Magnetic moments of V7SnO12 (P1)

The starting structure is that of Mn7PbO12 (Im-3), with Mn replaced by V, and Pb replaced by Sn.

Method
VASP relaxed the atoms and the lattice in PBE+U, with PBE PAW potentials (O, V_pv, Sn_d), a 520 eV cutoff, Gaussian smearing of 0.05 eV, U = 3.25 eV on V d and 4×4×4 k-points along the computed cell's own vectors. The spins are collinear and spin–orbit coupling is left out, so no moment has an orbital part. An atom's moment is the part within a sphere round it, so the atoms' moments needn't add up to the cell's. In a test, such moments on V to Ni lay typically 0.2 to 0.4 μB from measured ordered moments. In a test, a search of spin orders like the one below ended with antiparallel spins for three in four known antiferromagnets, and with parallel ones for seven in eight ferromagnets.

Computing times, on virtual CPUs of a shared Intel Xeon server
Method | k-points | Work | Runs | Total CPU time
PBE+U (VASP) | 4×4×4 | 1 cell of 20 atoms, relaxed | 32 | 38 h
A total includes any relaxation, mostly from another method's geometry, and further runs for band edges, spin states, other properties or references, whose cells and meshes can differ.

The relaxed crystal lies within 0.1 Å of the higher symmetry R3. In a test of crystals so near a higher symmetry, about one in twenty had stopped over 1 meV per atom short of its minimum. The PBE+U formation energy is against the pure elements, each relaxed by the same method but with no U on V. It includes the fitted corrections of Wang et al. (2021) that the Materials Project uses: −0.687 eV for each O and −1.700 eV for each V. In a test on known compounds, such values lay typically 0.05 eV per atom from measured enthalpies, and over 0.18 in one case of ten. It doesn't show whether the crystal is stable against other compounds.

Results
Property | Method and value
Net spin moment of the 20-atom cell | PBE+U gives 1.00 μB
Formation energy | PBE+U gives −2.316 eV/atom
Volume | PBE+U gives 11.10 Å³ per atom

In PBE+U the state given has antiparallel spins that don't cancel, and a gap at the computed k-points. Its spins started with sizes of 3 μB on V. The crystal was first relaxed from a start with parallel spins, and two other patterns of signs were then tried at that geometry. The lower lay 97 meV per atom of V below the first state, so it was relaxed in its turn and was taken further. The first had parallel spins, with a net moment of 13.00 μB for this cell. An order that wasn't tried may lie lower. While the symmetry was kept, the lowest of these states had partly filled d levels and no gap. So it was relaxed again with no symmetry, which lets the d orbitals fill otherwise. That lowered it by 36 meV per atom, and gave the structure and values here. The orders weren't compared again. Any distortions of under 0.02 Å were then averaged out. The crystal started in the space group Im-3 and ended in P1. That change may belong to this one state at 0 K, and need not be seen in a sample.

Structure
The crystal is triclinic, P1 (No. 1), with a = 6.534 Å, b = 6.539 Å, c = 6.564 Å, α = 108.8°, β = 108.6°, γ = 108.7°. These and the sites are of the conventional cell, and the computed one has 20 atoms.

Element | Site | Position | Spin moment in PBE+U (μB)
O | 1a | 0.7091, 0.5341, 0.8202 | −0.01
O | 1a | 0.3309, 0.4867, 0.1814 | −0.04
O | 1a | 0.6918, 0.8733, 0.1836 | 0.01
O | 1a | 0.3387, 0.1322, 0.7808 | −0.02
O | 1a | 0.1766, 0.3280, 0.4796 | 0.03
O | 1a | 0.8174, 0.7095, 0.5317 | 0.01
O | 1a | 0.7782, 0.3414, 0.1311 | 0.01
O | 1a | 0.1834, 0.6957, 0.8681 | 0.01
O | 1a | 0.8655, 0.1836, 0.6952 | −0.02
O | 1a | 0.1308, 0.7833, 0.3401 | −0.01
O | 1a | 0.5283, 0.8124, 0.7036 | −0.04
O | 1a | 0.4792, 0.1845, 0.3327 | −0.05
V | 1a | 0.4891, 0.0107, 0.5356 | 1.90
V | 1a | 0.5291, 0.4921, 0.0074 | 1.91
V | 1a | 0.0101, 0.5301, 0.4883 | −1.91
V | 1a | 0.4867, 0.4829, 0.4812 | 1.03
V | 1a | 0.0116, 0.4957, 0.0002 | 1.86
V | 1a | 0.9959, 0.0125, 0.4928 | −1.86
V | 1a | 0.4935, 0.9986, 0.0090 | −1.87
Sn | 1a | 0.9374, 0.9368, 0.9363 | −0.01